Relaxed structures: Ga2AlP3

In Ga2AlP3, every P atom was replaced by N, As or Sb. Each began in the structure of Ga2AlP3, and the atoms and the lattice relaxed within its symmetry.

Ga2AlAs3 (Imm2), held on the lattice of Ga2AlP3, relaxed in PBE (VASP):
{"group": "Imm2", "cell": {"a": 3.895, "b": 11.682, "c": 5.504}, "sites": [["Al", "2a", 0, 0, 0.9993], ["As", "2b", 0, 0.5, 0.2509], ["As", "4d", 0, 0.1663, 0.2497], ["Ga", "4d", 0, 0.3332, 0.0002]]}
